Relaxed structures: Cu2NiSn

A uniaxial stress strained Cu2NiSn along [100]. Positive strain is tensile. Indices refer to the conventional cell of the ordered crystal (Amm2). On the hexagonal axes of the simpler crystal in which Ni and Cu aren't told apart, [100] is of the type <0001>. The atoms and the rest of the lattice relaxed, so that the only stress is the imposed one.

Cu2NiSn (Amm2), +0.75% uniaxial strain along [100], relaxed in PBEsol (VASP):
{"group": "Amm2", "cell": {"a": 4.284, "b": 5.416, "c": 9.19}, "sites": [["Cu", "2a", 0, 0, 0.8458], ["Cu", "2b", 0.5, 0, 0.1552], ["Cu", "4e", 0.5, 0.2318, 0.9188], ["Ni", "4d", 0, 0.2464, 0.0834], ["Sn", "2a", 0, 0, 0.3341], ["Sn", "2b", 0.5, 0, 0.6605]]}

Cu2NiSn (Amm2), +1.5% uniaxial strain along [100], relaxed in PBEsol (VASP):
{"group": "Amm2", "cell": {"a": 4.316, "b": 5.403, "c": 9.169}, "sites": [["Cu", "2a", 0, 0, 0.8458], ["Cu", "2b", 0.5, 0, 0.1555], ["Cu", "4e", 0.5, 0.2323, 0.9185], ["Ni", "4d", 0, 0.2467, 0.0836], ["Sn", "2a", 0, 0, 0.3341], ["Sn", "2b", 0.5, 0, 0.6604]]}

Cu2NiSn (Amm2), +2.25% uniaxial strain along [100], relaxed in PBEsol (VASP):
{"group": "Amm2", "cell": {"a": 4.348, "b": 5.39, "c": 9.148}, "sites": [["Cu", "2a", 0, 0, 0.8457], ["Cu", "2b", 0.5, 0, 0.1558], ["Cu", "4e", 0.5, 0.2328, 0.9182], ["Ni", "4d", 0, 0.247, 0.0838], ["Sn", "2a", 0, 0, 0.3343], ["Sn", "2b", 0.5, 0, 0.6603]]}

Cu2NiSn (Amm2), +2.25% uniaxial strain along [100], relaxed in r2SCAN (VASP):
{"group": "Amm2", "cell": {"a": 4.37, "b": 5.419, "c": 9.184}, "sites": [["Cu", "2a", 0, 0, 0.8463], ["Cu", "2b", 0.5, 0, 0.1552], ["Cu", "4e", 0.5, 0.2324, 0.9181], ["Ni", "4d", 0, 0.2476, 0.084], ["Sn", "2a", 0, 0, 0.3343], ["Sn", "2b", 0.5, 0, 0.66]]}

Cu2NiSn (Amm2), +2.25% uniaxial strain along [100], other dimensions held, relaxed in PBEsol (VASP):
{"group": "Amm2", "cell": {"a": 4.348, "b": 5.43, "c": 9.213}, "sites": [["Cu", "2a", 0, 0, 0.8462], ["Cu", "2b", 0.5, 0, 0.1553], ["Cu", "4e", 0.5, 0.2319, 0.9186], ["Ni", "4d", 0, 0.247, 0.0836], ["Sn", "2a", 0, 0, 0.334], ["Sn", "2b", 0.5, 0, 0.6602]]}
